Orthorhombic HfGe6C7 from first principles

HfGe6C7 was modelled from SnSi6C7 (Imm2; itself made from SiC by substitution) by replacing Sn by Hf, then replacing Si by Ge.

Method
The geometry is from r2SCAN (VASP, 520 eV cutoff) under symmetry constraints. Single-point runs followed with G0W0@r2SCAN (VASP). Values from PBEsol (VASP) follow a separate relaxation.

Computing times, on virtual CPUs of a shared Intel Xeon server
Method | k-points | One run
r2SCAN (VASP) | 9×9×9 | 3.5 min on 16 CPUs
PBEsol (VASP) | 9×9×9 | 3.1 min on 8 CPUs
mBJ (VASP) | 9×9×9 | 23 min on 4 CPUs
HSE06 (VASP) | 5×5×5 | 1.8 h on 16 CPUs
G0W0@r2SCAN (VASP) | 4×4×4 | 28 min on 16 CPUs
One run is the wall time to compute the 14-atom cell from scratch, at fixed geometry with those k-points, plus any analysis of its bands, orbitals and charges, which differs between methods.

The G0W0@r2SCAN gap is rough, as its basis and k-mesh aren't fully converged. The formation energy's elemental references include diamond-cubic C.

Structure
Orthorhombic, Imm2 (No. 44), with a = 3.272 Å, b = 23.198 Å, c = 4.617 Å
C 4d (0, 0.3550, 0.006), 4d (0, 0.0786, 0.005), 2b (1/2, 0, 0.462), 4d (0, 0.2160, 0.004)
Ge 4d (0, 0.1465, 0.753), 4d (0, 0.4245, 0.748), 4d (0, 0.2853, 0.752)
Hf 2a (0, 0, 0.752)

Hf has 4 C at 2.11 to 2.16 Å; Ge has 4 C at 1.96 to 2.01 Å.

Stability
At 0 K, the machine-learned potential PET-OMAD-S finds no imaginary vibration in a supercell of 56 atoms. In r2SCAN it is unstable against its elements.

Properties
Band gap (eV): r2SCAN gives 1.59, G0W0@r2SCAN gives 1.86, PBEsol gives 1.27
Formation energy (eV/atom): r2SCAN gives 0.274, PBEsol gives 0.349
Volume per atom (Å³): r2SCAN gives 12.51, PBEsol gives 12.43
Harmonic-mean electron mass (m_e): r2SCAN gives 0.376, PBEsol gives 0.378
Harmonic-mean hole mass (m_e): r2SCAN gives 0.43, PBEsol gives 0.54

In r2SCAN the gap is direct; the valence edge is mainly C p. The tight-binding model GFN1-xTB disagrees on the harmonic-mean hole mass, giving 3.45 m_e.